Relaxed structures: Co2SiGe

A uniaxial stress strained Co2SiGe along [001]. Positive strain is tensile. Indices refer to the conventional cell of the ordered crystal (Cm). The atoms and the rest of the lattice relaxed, so that the only stress is the imposed one.

Co2SiGe (Cm), -1.6% uniaxial strain along [001], relaxed in r2SCAN (VASP):
{"group": "Cm", "cell": {"a": 11.246, "b": 3.692, "c": 4.753, "beta": 100.48}, "sites": [["Co", "2a", 0.0003, 0, 0.5049], ["Co", "2a", 0.002, 0, 0.995], ["Co", "2a", 0.2016, 0, 0.3316], ["Co", "2a", 0.2998, 0.5, 0.6749], ["Ge", "2a", 0.069, 0.5, 0.2858], ["Ge", "2a", 0.3138, 0.5, 0.1728], ["Si", "2a", 0.1867, 0, 0.8228], ["Si", "2a", 0.4268, 0, 0.7123]]}

Co2SiGe (Cm), -1.6% uniaxial strain along [001], relaxed in PBEsol (VASP):
{"group": "Cm", "cell": {"a": 11.216, "b": 3.689, "c": 4.743, "beta": 100.39}, "sites": [["Co", "2a", 0.0002, 0, 0.5045], ["Co", "2a", 0.0021, 0, 0.9949], ["Co", "2a", 0.202, 0, 0.3324], ["Co", "2a", 0.2994, 0.5, 0.6747], ["Ge", "2a", 0.0693, 0.5, 0.2854], ["Ge", "2a", 0.3145, 0.5, 0.1736], ["Si", "2a", 0.1857, 0, 0.8222], ["Si", "2a", 0.4267, 0, 0.7123]]}

Co2SiGe (Cm), -0.8% uniaxial strain along [001], relaxed in r2SCAN (VASP):
{"group": "Cm", "cell": {"a": 11.214, "b": 3.686, "c": 4.792, "beta": 100.64}, "sites": [["Co", "2a", 0.0002, 0, 0.505], ["Co", "2a", 0.0022, 0, 0.9947], ["Co", "2a", 0.2022, 0, 0.3319], ["Co", "2a", 0.2992, 0.5, 0.6753], ["Ge", "2a", 0.0689, 0.5, 0.286], ["Ge", "2a", 0.3136, 0.5, 0.172], ["Si", "2a", 0.1868, 0, 0.8229], ["Si", "2a", 0.4268, 0, 0.7122]]}

Co2SiGe (Cm), -0.8% uniaxial strain along [001], relaxed in PBEsol (VASP):
{"group": "Cm", "cell": {"a": 11.186, "b": 3.682, "c": 4.782, "beta": 100.52}, "sites": [["Co", "2a", 0.0001, 0, 0.5047], ["Co", "2a", 0.0022, 0, 0.9947], ["Co", "2a", 0.2025, 0, 0.3326], ["Co", "2a", 0.299, 0.5, 0.6751], ["Ge", "2a", 0.0691, 0.5, 0.2854], ["Ge", "2a", 0.3144, 0.5, 0.173], ["Si", "2a", 0.1858, 0, 0.8221], ["Si", "2a", 0.4268, 0, 0.7124]]}

Co2SiGe (Cm), +0.8% uniaxial strain along [001], relaxed in r2SCAN (VASP):
{"group": "Cm", "cell": {"a": 11.154, "b": 3.673, "c": 4.869, "beta": 100.98}, "sites": [["Co", "2a", 0.0025, 0, 0.9942], ["Co", "2a", 0.2036, 0, 0.3325], ["Co", "2a", 0.2981, 0.5, 0.6766], ["Co", "2a", 0.4999, 0.5, 0.505], ["Ge", "2a", 0.0689, 0.5, 0.2866], ["Ge", "2a", 0.3132, 0.5, 0.1703], ["Si", "2a", 0.187, 0, 0.8231], ["Si", "2a", 0.4268, 0, 0.7119]]}

Co2SiGe (Cm), +0.8% uniaxial strain along [001], relaxed in PBEsol (VASP):
{"group": "Cm", "cell": {"a": 11.133, "b": 3.668, "c": 4.859, "beta": 100.78}, "sites": [["Co", "2a", 0.0026, 0, 0.994], ["Co", "2a", 0.2036, 0, 0.3335], ["Co", "2a", 0.2982, 0.5, 0.6764], ["Co", "2a", 0.4998, 0.5, 0.5046], ["Ge", "2a", 0.0689, 0.5, 0.2854], ["Ge", "2a", 0.3141, 0.5, 0.1717], ["Si", "2a", 0.1859, 0, 0.8219], ["Si", "2a", 0.427, 0, 0.7124]]}

Co2SiGe (Cm), +1.6% uniaxial strain along [001], relaxed in r2SCAN (VASP):
{"group": "Cm", "cell": {"a": 11.126, "b": 3.666, "c": 4.908, "beta": 101.15}, "sites": [["Co", "2a", 0.0027, 0, 0.9938], ["Co", "2a", 0.2043, 0, 0.3328], ["Co", "2a", 0.2976, 0.5, 0.6774], ["Co", "2a", 0.4997, 0.5, 0.505], ["Ge", "2a", 0.069, 0.5, 0.2869], ["Ge", "2a", 0.313, 0.5, 0.1693], ["Si", "2a", 0.187, 0, 0.8231], ["Si", "2a", 0.4267, 0, 0.7117]]}

Co2SiGe (Cm), +1.6% uniaxial strain along [001], relaxed in PBEsol (VASP):
{"group": "Cm", "cell": {"a": 11.107, "b": 3.66, "c": 4.898, "beta": 100.91}, "sites": [["Co", "2a", 0.0028, 0, 0.9937], ["Co", "2a", 0.2041, 0, 0.334], ["Co", "2a", 0.2978, 0.5, 0.6773], ["Co", "2a", 0.4995, 0.5, 0.5045], ["Ge", "2a", 0.0688, 0.5, 0.2855], ["Ge", "2a", 0.3139, 0.5, 0.1709], ["Si", "2a", 0.1859, 0, 0.8217], ["Si", "2a", 0.4271, 0, 0.7124]]}

Co2SiGe (Cm), +1.6% uniaxial strain along [001], other dimensions held, relaxed in r2SCAN (VASP):
{"group": "Cm", "cell": {"a": 11.189, "b": 3.68, "c": 4.908, "beta": 100.98}, "sites": [["Co", "2a", 0.0027, 0, 0.9938], ["Co", "2a", 0.2034, 0, 0.3327], ["Co", "2a", 0.2985, 0.5, 0.6777], ["Co", "2a", 0.4997, 0.5, 0.5049], ["Ge", "2a", 0.0687, 0.5, 0.286], ["Ge", "2a", 0.3131, 0.5, 0.1704], ["Si", "2a", 0.1868, 0, 0.8222], ["Si", "2a", 0.427, 0, 0.7123]]}

Co2SiGe (Cm), +1.6% uniaxial strain along [001], other dimensions held, relaxed in PBEsol (VASP):
{"group": "Cm", "cell": {"a": 11.165, "b": 3.675, "c": 4.898, "beta": 100.81}, "sites": [["Co", "2a", 0.0028, 0, 0.9937], ["Co", "2a", 0.2034, 0, 0.3339], ["Co", "2a", 0.2985, 0.5, 0.6774], ["Co", "2a", 0.4996, 0.5, 0.5044], ["Ge", "2a", 0.0686, 0.5, 0.2851], ["Ge", "2a", 0.314, 0.5, 0.1718], ["Si", "2a", 0.1857, 0, 0.821], ["Si", "2a", 0.4272, 0, 0.7127]]}
